Relaxed structures: NdAlSi2

In NdAlSi2, a fraction x of the Si atoms was replaced by Ge. Every composition used one cell of 8 atoms with 4 of these sites, and the atoms and the lattice relaxed.

NdAlSi2 (P-3m1), spin-polarized, relaxed in HSE12 (our DFT code):
{"group": "P-3m1", "cell": {"a": 4.125, "c": 11.125}, "sites": [["Al", "2d", "1/3", "2/3", 0.4167], ["Nd", "2c", 0, 0, 0.1807], ["Si", "2d", "1/3", "2/3", 0.0069], ["Si", "2d", "1/3", "2/3", 0.6464]]}

NdAlGe2 (P-3m1), spin-polarized, relaxed in r2SCAN (VASP):
{"group": "P-3m1", "cell": {"a": 4.26, "c": 11.319}, "sites": [["Al", "2d", "1/3", "2/3", 0.417], ["Ge", "2d", "1/3", "2/3", 0.0217], ["Ge", "2d", "1/3", "2/3", 0.644], ["Nd", "2c", 0, 0, 0.1883]]}

NdAlGe2 (P-3m1), spin-polarized, relaxed in HSE12 (our DFT code) (doubtful: it relaxed to a cell whose proportions differ from the given one's by over 8%):
{"group": "P-3m1", "cell": {"a": 4.204, "c": 12.11}, "sites": [["Al", "2d", "1/3", "2/3", 0.4228], ["Ge", "2d", "1/3", "2/3", 0.0379], ["Ge", "2d", "1/3", "2/3", 0.6389], ["Nd", "2c", 0, 0, 0.1962]]}

NdAlGe2 (P-3m1), spin-polarized, relaxed in HSE06 (our DFT code):
{"group": "P-3m1", "cell": {"a": 4.217, "c": 11.932}, "sites": [["Al", "2d", "1/3", "2/3", 0.4214], ["Ge", "2d", "1/3", "2/3", 0.037], ["Ge", "2d", "1/3", "2/3", 0.6404], ["Nd", "2c", 0, 0, 0.1948]]}
